Mn3Cu3Sn2 (P4mm)

Mn3Cu3Sn2 was derived from Mn3Co3Sn2 (P4mm; itself made from Fe3Sn by substitution) by replacing Co by Fe, then replacing Fe by Cu.

PBEsol: plane-wave DFT (VASP), gave the structure
PET-OMat-S: machine-learned potential, relaxed for itself
LDA (VWN): all-electron DFT (FLEUR), at the PBEsol geometry

Computing times, on virtual CPUs of a shared server
Method | k-points | One run
PBEsol (VASP) | 9×9×5 | not given
LDA (VWN) (FLEUR) | 9×9×5 | 12 min on 4 CPUs
PET-OMat-S | n/a | under 1 s on 1 CPU
One run is the wall time to compute the 8-atom cell from scratch, at fixed geometry with those k-points, plus any analysis of its bands, orbitals and charges, which differs between methods.

The density of states is a broadened average over interpolated bands, and can be 20% or more from the value at the Fermi level itself. The formation energy's elemental references include antiferromagnetic fcc Mn. The spins were started parallel, and another order may lie lower.

data_Mn3Cu3Sn2
_symmetry_space_group_name_H-M 'P4mm'
_symmetry_Int_Tables_number 99
_cell_length_a 3.808
_cell_length_b 3.808
_cell_length_c 7.651
_cell_angle_alpha 90
_cell_angle_beta 90
_cell_angle_gamma 90
loop_
_atom_site_label
_atom_site_fract_x
_atom_site_fract_y
_atom_site_fract_z
Mn1 0 0.5 0.2493
Mn2 0.5 0.5 0.4996
Cu1 0.5 0.5 0.9962
Cu2 0 0.5 0.7522
Sn1 0 0 0.002
Sn2 0 0 0.4993

Formation energy (eV/atom): PBEsol gives 0.102, PET-OMat-S gives 0.073
Spin moment per atom (μB): PBEsol gives 0.97, LDA (VWN) gives 0.90
Volume per atom (Å³): PBEsol gives 13.87, PET-OMat-S gives 14.59
Bulk modulus (GPa): PET-OMat-S gives 100
Density of states at E_F (states/eV per atom): PBEsol gives 0.67, LDA (VWN) gives 0.74

It has no band gap in PBEsol, and the states at the Fermi level are mainly Mn d.

At 0 K, PET-OMat-S finds no imaginary vibration in a supercell of 32 atoms. In PBEsol it is unstable against its elements.